Relaxed structures: SrUO4

In SrUO4, one O atom in 16 (10-fold site) was replaced by N, Cl or Se. All runs used one cell of 24 atoms, in which the atoms and the lattice relaxed.

SrUO4 (R-3m), relaxed in PBEsol (our DFT code):
{"group": "R-3m", "cell": {"a": 3.891, "c": 18.469}, "sites": [["O", "6c", 0, 0, 0.1401], ["O", "6c", 0, 0, 0.3932], ["Sr", "3a", 0, 0, 0], ["U", "3b", 0, 0, 0.5]]}

SrUO4 (R-3m), relaxed in r2SCAN (VASP):
{"group": "R-3m", "cell": {"a": 3.917, "c": 18.62}, "sites": [["O", "6c", 0, 0, 0.1405], ["O", "6c", 0, 0, 0.394], ["Sr", "3a", 0, 0, 0], ["U", "3b", 0, 0, 0.5]]}

N substituting for O (10-fold site) in SrUO4 (R-3m), 1 in 16, spin-polarized, relaxed in PBEsol (our DFT code):
{"group": "R3m", "cell": {"a": 7.789, "c": 18.555}, "sites": [["N", "3a", 0, 0, 0.8593], ["O", "3a", 0, 0, 0.1409], ["O", "3a", 0, 0, 0.3931], ["O", "3a", 0, 0, 0.6059], ["O", "9b", 0.0047, 0.5023, 0.6068], ["O", "9b", 0.1667, 0.3334, 0.7265], ["O", "9b", 0.1672, 0.3345, 0.4724], ["O", "9b", 0.1674, 0.3348, 0.1933], ["Sr", "3a", 0, 0, 0.0043], ["Sr", "9b", 0.1672, 0.3343, 0.3332], ["U", "3a", 0, 0, 0.4996], ["U", "9b", 0.1672, 0.3344, 0.8335]]}

N substituting for O (10-fold site) in SrUO4 (R-3m), 1 in 16, spin-polarized, relaxed in r2SCAN (VASP):
{"group": "R3m", "cell": {"a": 7.848, "c": 18.691}, "sites": [["N", "3a", 0, 0, 0.8593], ["O", "3a", 0, 0, 0.1406], ["O", "3a", 0, 0, 0.3938], ["O", "3a", 0, 0, 0.6052], ["O", "9b", 0.0042, 0.5021, 0.606], ["O", "9b", 0.1669, 0.3337, 0.7272], ["O", "9b", 0.1669, 0.3338, 0.1931], ["O", "9b", 0.1671, 0.3342, 0.4728], ["Sr", "3a", 0, 0, 0.0041], ["Sr", "9b", 0.1671, 0.3342, 0.3333], ["U", "3a", 0, 0, 0.4995], ["U", "9b", 0.168, 0.336, 0.8335]]}

Cl substituting for O (10-fold site) in SrUO4 (R-3m), 1 in 16, spin-polarized, relaxed in PBEsol (our DFT code):
{"group": "R3m", "cell": {"a": 8.114, "c": 18.175}, "sites": [["Cl", "3a", 0, 0, 0.8483], ["O", "3a", 0, 0, 0.1339], ["O", "3a", 0, 0, 0.3899], ["O", "3a", 0, 0, 0.6066], ["O", "9b", 0.0188, 0.5094, 0.8607], ["O", "9b", 0.0194, 0.5097, 0.1432], ["O", "9b", 0.1692, 0.3383, 0.9416], ["O", "9b", 0.1711, 0.3422, 0.7257], ["Sr", "3a", 0, 0, 0.0006], ["Sr", "9b", 0.1671, 0.3343, 0.3361], ["U", "3a", 0, 0, 0.4981], ["U", "9b", 0.1825, 0.365, 0.8337]]}

Cl substituting for O (10-fold site) in SrUO4 (R-3m), 1 in 16, spin-polarized, relaxed in r2SCAN (VASP):
{"group": "R3m", "cell": {"a": 8.24, "c": 18.179}, "sites": [["Cl", "3a", 0, 0, 0.8372], ["O", "3a", 0, 0, 0.1302], ["O", "3a", 0, 0, 0.389], ["O", "3a", 0, 0, 0.6062], ["O", "9b", 0.0011, 0.5006, 0.6083], ["O", "9b", 0.0294, 0.5147, 0.8626], ["O", "9b", 0.0305, 0.5152, 0.145], ["O", "9b", 0.1713, 0.3425, 0.7267], ["Sr", "3a", 0, 0, 0.9973], ["Sr", "9b", 0.1675, 0.3351, 0.337], ["U", "3a", 0, 0, 0.4975], ["U", "9b", 0.1846, 0.3692, 0.8346]]}

Se substituting for O (10-fold site) in SrUO4 (R-3m), 1 in 16, relaxed in PBEsol (our DFT code):
{"group": "R3", "cell": {"a": 8.432, "c": 17.717}, "sites": [["O", "3a", 0, 0, 0.1369], ["O", "3a", 0, 0, 0.3861], ["O", "3a", 0, 0, 0.6066], ["O", "9b", 0.0312, 0.5617, 0.8639], ["O", "9b", 0.051, 0.474, 0.1414], ["O", "9b", 0.1294, 0.3388, 0.9446], ["O", "9b", 0.176, 0.3559, 0.7268], ["Se", "3a", 0, 0, 0.8265], ["Sr", "3a", 0, 0, 0.9959], ["Sr", "9b", 0.1555, 0.8138, 0.3391], ["U", "3a", 0, 0, 0.4957], ["U", "9b", 0.1489, 0.3793, 0.836]]}

Se substituting for O (10-fold site) in SrUO4 (R-3m), 1 in 16, relaxed in r2SCAN (VASP):
{"group": "R3", "cell": {"a": 8.512, "c": 17.827}, "sites": [["O", "3a", 0, 0, 0.1383], ["O", "3a", 0, 0, 0.3872], ["O", "3a", 0, 0, 0.6066], ["O", "9b", 0.0343, 0.5663, 0.8651], ["O", "9b", 0.0545, 0.4723, 0.1426], ["O", "9b", 0.1274, 0.339, 0.9451], ["O", "9b", 0.1768, 0.3573, 0.7286], ["Se", "3a", 0, 0, 0.8265], ["Sr", "3a", 0, 0, 0.9965], ["Sr", "9b", 0.1548, 0.8125, 0.3404], ["U", "3a", 0, 0, 0.4962], ["U", "9b", 0.1493, 0.3804, 0.8371]]}
